Relaxed structures: MnFe2Co

In MnFe2Co, every Fe atom was replaced by Ni or Ru. Each began in the structure of MnFe2Co, and the atoms and the lattice relaxed within its symmetry.

MnRu2Co (Imm2), held on the lattice of MnFe2Co, spin-polarized, relaxed in PBE:
{"group": "Imm2", "cell": {"a": 2.816, "b": 4.029, "c": 8.038}, "sites": [["Co", "2a", 0, 0, 0.0171], ["Mn", "2b", 0, 0.5, 0.7376], ["Ru", "2a", 0, 0, 0.4856], ["Ru", "2b", 0, 0.5, 0.2597]]}
